Relaxed structures: HgZnSe2

Films of HgZnSe2 with (11-20) faces were cut to different thicknesses. Each has the bulk's composition, and bare surfaces. Indices refer to the conventional cell of the ordered crystal (R3m). On the cubic axes of the simpler crystal in which Zn and Hg aren't told apart, (11-20) is of the type {110}. The in-plane lattice was held at the bulk's, and all atoms relaxed.

The (11-20) surface of HgZnSe2 (R3m), 4.1 Å film, relaxed in r2SCAN (VASP):
8
Lattice="7.3094 0.0044 0 -2.3878 6.8241 0 0 0 15.0745" pbc="T T F"
Se 5.793 0.915 6.17
Se 1.183 4.448 6.432
Hg -1.032 3.275 7.217
Zn 1.474 6.724 7.181
Zn 2.668 3.312 7.893
Hg -2.226 6.687 7.858
Se 2.377 1.036 8.642
Se 4.599 4.327 8.904

The (11-20) surface of HgZnSe2 (R3m), 4.1 Å film, relaxed in PBEsol (VASP):
8
Lattice="7.2495 -0.0044 0 -2.3764 6.7916 0 0 0 15.0745" pbc="T T F"
Se 5.753 0.906 6.17
Se 1.167 4.421 6.419
Hg -1.032 3.26 7.215
Zn 1.452 6.687 7.185
Zn 2.641 3.291 7.889
Hg -2.22 6.655 7.859
Se 2.355 1.025 8.655
Se 4.564 4.302 8.904

The (11-20) surface of HgZnSe2 (R3m), 4.1 Å film, relaxed in LDA (CP2K):
8
Lattice="7.1874 -0.0009 0 -2.3528 6.7241 0 0 0 15.0745" pbc="T T F"
Se 5.699 0.903 6.175
Se 1.16 4.375 6.422
Hg -1.021 3.231 7.221
Zn 1.445 6.618 7.19
Zn 2.622 3.256 7.884
Hg -2.197 6.593 7.854
Se 2.336 1.013 8.653
Se 4.523 4.265 8.899

The (11-20) surface of HgZnSe2 (R3m), 6.2 Å film, relaxed in r2SCAN (VASP):
12
Lattice="7.3094 0.0044 0 -2.3878 6.8241 0 0 0 17.149" pbc="T T F"
Se 5.902 0.775 6.206
Se 1.379 4.395 6.454
Hg -0.897 3.24 6.812
Zn 1.422 6.736 7.006
Hg 6.969 0.123 8.575
Se 2.329 1.016 8.575
Zn 2.346 3.559 8.575
Se 4.696 4.278 8.575
Zn 1.422 6.736 10.143
Hg -0.897 3.24 10.337
Se 1.379 4.395 10.695
Se 5.902 0.775 10.943

The (11-20) surface of HgZnSe2 (R3m), 6.2 Å film, relaxed in PBEsol (VASP):
12
Lattice="7.2495 -0.0044 0 -2.3764 6.7916 0 0 0 17.149" pbc="T T F"
Se 5.87 0.754 6.219
Se 1.359 4.367 6.453
Hg -0.907 3.218 6.84
Zn 1.411 6.697 7.033
Hg 6.936 0.12 8.575
Se 2.3 1.021 8.575
Zn 2.299 3.553 8.575
Se 4.645 4.258 8.575
Zn 1.411 6.697 10.116
Hg -0.907 3.218 10.309
Se 1.359 4.367 10.696
Se 5.87 0.754 10.93

The (11-20) surface of HgZnSe2 (R3m), 6.2 Å film, relaxed in LDA (CP2K):
12
Lattice="7.1874 -0.0009 0 -2.3528 6.7241 0 0 0 17.149" pbc="T T F"
Se 5.824 0.748 6.236
Se 1.348 4.313 6.471
Hg -0.911 3.19 6.876
Zn 1.407 6.622 7.045
Hg 6.896 0.152 8.575
Se 2.287 1.012 8.575
Zn 2.278 3.51 8.575
Se 4.594 4.239 8.575
Zn 1.407 6.622 10.104
Hg -0.911 3.19 10.273
Se 1.348 4.313 10.678
Se 5.824 0.748 10.913

The (11-20) surface of HgZnSe2 (R3m), 8.3 Å film, relaxed in r2SCAN (VASP):
16
Lattice="7.3094 0.0044 0 -2.3878 6.8241 0 0 0 19.2236" pbc="T T F"
Se 5.865 0.851 6.068
Se 1.329 4.375 6.493
Hg -0.961 3.237 7.022
Zn 1.529 6.706 7.086
Hg 4.891 6.812 8.095
Zn 2.373 3.501 8.5
Se 2.422 0.978 8.62
Se 4.699 4.268 8.774
Se 5.893 0.856 10.45
Se 1.229 4.39 10.603
Zn 3.567 0.089 10.724
Hg 6.085 3.4 11.128
Zn 2.722 3.294 12.138
Hg -2.154 6.649 12.202
Se 2.523 0.963 12.731
Se 4.671 4.263 13.155

The (11-20) surface of HgZnSe2 (R3m), 8.3 Å film, relaxed in PBEsol (VASP):
16
Lattice="7.2495 -0.0044 0 -2.3764 6.7916 0 0 0 19.2236" pbc="T T F"
Se 5.828 0.823 6.091
Se 1.32 4.339 6.49
Hg -0.954 3.209 7.024
Zn 1.505 6.655 7.109
Hg 7.193 0.021 8.167
Zn 2.348 3.48 8.503
Se 2.402 0.973 8.639
Se 4.663 4.25 8.759
Se 5.851 0.854 10.465
Se 1.214 4.369 10.585
Zn 3.536 0.084 10.72
Hg 6.005 3.417 11.057
Zn 2.693 3.26 12.115
Hg -2.142 6.605 12.2
Se 2.509 0.943 12.734
Se 4.64 4.219 13.133

The (11-20) surface of HgZnSe2 (R3m), 8.3 Å film, relaxed in LDA (CP2K):
16
Lattice="7.1874 -0.0009 0 -2.3528 6.7241 0 0 0 19.2236" pbc="T T F"
Se 5.781 0.804 6.117
Se 1.319 4.284 6.517
Hg -0.94 3.165 7.044
Zn 1.491 6.584 7.121
Hg 7.116 0.067 8.222
Zn 2.331 3.44 8.522
Se 2.387 0.963 8.649
Se 4.623 4.224 8.748
Se 5.799 0.862 10.476
Se 1.211 4.325 10.575
Zn 3.508 0.078 10.701
Hg 5.94 3.429 11.001
Zn 2.667 3.222 12.103
Hg -2.117 6.527 12.18
Se 2.495 0.922 12.707
Se 4.604 4.166 13.107

The (11-20) surface of HgZnSe2 (R3m), 10.4 Å film, relaxed in r2SCAN (VASP):
20
Lattice="7.3094 0.0044 0 -2.3878 6.8241 0 0 0 21.2981" pbc="T T F"
Se 5.902 0.75 6.113
Se 1.398 4.374 6.499
Hg -0.853 3.167 6.823
Zn 1.508 6.707 7.097
Hg 7.163 0.066 8.353
Se 4.721 4.243 8.512
Se 2.408 0.98 8.635
Zn 2.384 3.5 8.56
Zn 3.566 0.075 10.649
Se 5.92 0.823 10.649
Hg -1.193 3.493 10.649
Se 1.318 4.383 10.649
Se 2.408 0.98 12.663
Zn 2.384 3.5 12.738
Se 4.721 4.243 12.786
Hg 7.163 0.066 12.945
Zn 1.508 6.707 14.201
Hg -0.853 3.167 14.475
Se 1.398 4.374 14.799
Se 5.902 0.75 15.185

The (11-20) surface of HgZnSe2 (R3m), 10.4 Å film, relaxed in PBEsol (VASP):
20
Lattice="7.2495 -0.0044 0 -2.3764 6.7916 0 0 0 21.2981" pbc="T T F"
Se 5.858 0.731 6.138
Se 1.388 4.342 6.512
Hg -0.854 3.144 6.861
Zn 1.482 6.662 7.133
Hg 7.104 0.066 8.37
Se 4.685 4.226 8.527
Zn 2.359 3.484 8.574
Se 2.378 0.98 8.656
Zn 3.536 0.07 10.649
Se 5.878 0.814 10.649
Hg -1.191 3.47 10.649
Se 1.302 4.363 10.649
Se 2.378 0.98 12.642
Zn 2.359 3.484 12.724
Se 4.685 4.226 12.771
Hg 7.104 0.066 12.929
Zn 1.482 6.662 14.165
Hg -0.854 3.144 14.437
Se 1.388 4.342 14.786
Se 5.858 0.731 15.16

The (11-20) surface of HgZnSe2 (R3m), 10.4 Å film, relaxed in LDA (CP2K):
20
Lattice="7.1874 -0.0009 0 -2.3528 6.7241 0 0 0 21.2981" pbc="T T F"
Se 5.811 0.718 6.173
Se 1.374 4.282 6.55
Hg -0.861 3.108 6.922
Zn 1.474 6.584 7.156
Hg 7.055 0.096 8.397
Zn 2.342 3.446 8.597
Se 4.639 4.206 8.554
Se 2.368 0.97 8.674
Zn 3.509 0.063 10.649
Se 5.827 0.817 10.649
Hg -1.179 3.447 10.649
Se 1.295 4.317 10.649
Se 2.368 0.97 12.624
Zn 2.342 3.446 12.701
Se 4.639 4.206 12.744
Hg 7.055 0.096 12.901
Zn 1.474 6.584 14.143
Hg -0.861 3.108 14.376
Se 1.374 4.282 14.748
Se 5.811 0.718 15.125
